SrRhCoAs2 (I-4m2)

The starting structure is a calculated one from the Alexandria database (agm005022569).

Method
The geometry is from PBEsol (our DFT code, 420 eV cutoff) under symmetry constraints. Single-point runs followed with the hybrid HSE06 (our DFT code) and r2SCAN (VASP). Values from the machine-learned potential PET-OMat-S follow a separate relaxation.

Computing times, on virtual CPUs of a shared Intel Xeon server
Method | k-points | One run
PBEsol (our DFT code) | 9×9×9 | 83 s on 1 CPU
r2SCAN (VASP) | 9×9×9 | not given
TM (VASP) | 9×9×9 | not given
HSE06 (our DFT code) | 9×9×9 | 2.3 min on 8 CPUs
HSE12 (our DFT code) | 9×9×9 | 2.3 min on 8 CPUs
PET-OMat-S | n/a | under 1 s on 1 CPU
PBEsol+DMFT (w2dynamics) | 10×10×10 | not given
One run is the wall time to compute the 5-atom cell from scratch, at fixed geometry with those k-points, plus any analysis of its bands, orbitals and charges, which differs between methods. DMFT's k-points and times are for primitive cells, which can have fewer atoms, and one run covers its bands and all the iterations of its loop.

The properties listed below are for a state with no moment on Co. HSE06 tends to make a metal's bands too wide and its moments too large, so a GGA is often nearer to measurement. The density of states is a broadened average over interpolated bands, and can be 20% or more from the value at the Fermi level itself.

Structure
data_SrRhCoAs2
_symmetry_space_group_name_H-M 'I-4m2'
_symmetry_Int_Tables_number 119
_cell_length_a 3.922
_cell_length_b 3.922
_cell_length_c 11.957
_cell_angle_alpha 90
_cell_angle_beta 90
_cell_angle_gamma 90
loop_
_atom_site_label
_atom_site_fract_x
_atom_site_fract_y
_atom_site_fract_z
Co1 0 0.5 0.25
As1 0 0 0.3626
Sr1 0 0 0
Rh1 0.5 0 0.25

Properties
Property | Method and value
Formation energy (eV/atom) | PBEsol gives −0.695, PET-OMat-S gives −0.673
Volume per atom (Å³) | PBEsol gives 18.40, PET-OMat-S gives 19.42
Bulk modulus (GPa) | PBEsol gives 87, PET-OMat-S gives 71
Density of states at E_F (states/eV per atom) | PBEsol gives 0.76, HSE06 gives 0.31, r2SCAN gives 0.69
Shear modulus (GPa) | PBEsol gives 36, PET-OMat-S gives 24
Debye temperature from elasticity (K) | PBEsol gives 283, PET-OMat-S gives 235
Highest phonon at Γ (cm⁻¹) | PBEsol gives 275, PET-OMat-S gives 258

It has no band gap in PBEsol. It has none in HSE06 or HSE12 either. Dynamical mean-field theory (PBEsol+DMFT in w2dynamics; U = 7.3 eV and J = 0.88 eV on Co d; U = 4.5 eV and J = 0.67 eV on Rh d; a static U of 2 eV on As p) describes the paramagnet at 600 K. Such results depend on U and J, and some true Mott insulators stay metals. The paramagnet is a Fermi liquid. It has a mass enhancement of 1.3 and no large unscreened d moment.

Stability
At 0 K, PBEsol finds no imaginary vibration at the zone centre.